Relaxed structures: LaI2

In a sheet of LaI2, every La atom was replaced by Sb or Nd. Each began in the structure of LaI2, and the atoms and the in-plane lattice relaxed within its symmetry.

A sheet of LaI2, relaxed in PBEsol (VASP):
3
Lattice="3.8768 0 0 0 3.8768 0 0 0 16.7622" pbc="T T F"
I 1.938 1.938 6.514
La 0 0 8.381
I 1.938 1.938 10.249

A sheet of LaI2, relaxed in LDA (GPAW):
3
Lattice="3.8458 0 0 0 3.8458 0 0 0 16.7622" pbc="T T F"
I 1.923 1.923 6.524
La 0 0 8.381
I 1.923 1.923 10.238

A sheet of LaI2, relaxed in r2SCAN (VASP):
3
Lattice="3.9549 0 0 0 3.9549 0 0 0 16.7622" pbc="T T F"
I 1.977 1.977 6.477
La 0 0 8.381
I 1.977 1.977 10.285

A sheet of LaI2, relaxed in PBE (CP2K):
3
Lattice="3.9639 0 0 0 3.9639 0 0 0 16.7622" pbc="T T F"
I 1.982 1.982 6.459
La 0 0 8.381
I 1.982 1.982 10.303

A sheet of SbI2, unstable to distortion according to a learned potential, relaxed in PBEsol (VASP):
3
Lattice="3.7143 0 0 0 3.7143 0 0 0 16.0683" pbc="T T F"
I 1.857 1.857 6.085
Sb 0 0 8.034
I 1.857 1.857 9.983

A sheet of SbI2, unstable to distortion according to a learned potential, relaxed in LDA (GPAW):
3
Lattice="3.6852 0 0 0 3.6852 0 0 0 16.0683" pbc="T T F"
I 1.843 1.843 6.096
Sb 0 0 8.034
I 1.843 1.843 9.972

A sheet of SbI2, unstable to distortion according to a learned potential, relaxed in r2SCAN (VASP):
3
Lattice="3.7981 0 0 0 3.7981 0 0 0 16.0683" pbc="T T F"
I 1.899 1.899 6.069
Sb 0 0 8.034
I 1.899 1.899 9.999

A sheet of SbI2, unstable to distortion according to a learned potential, relaxed in PBE (CP2K):
3
Lattice="3.8357 0 0 0 3.8357 0 0 0 16.0683" pbc="T T F"
I 1.918 1.918 6.035
Sb 0 0 8.034
I 1.918 1.918 10.033
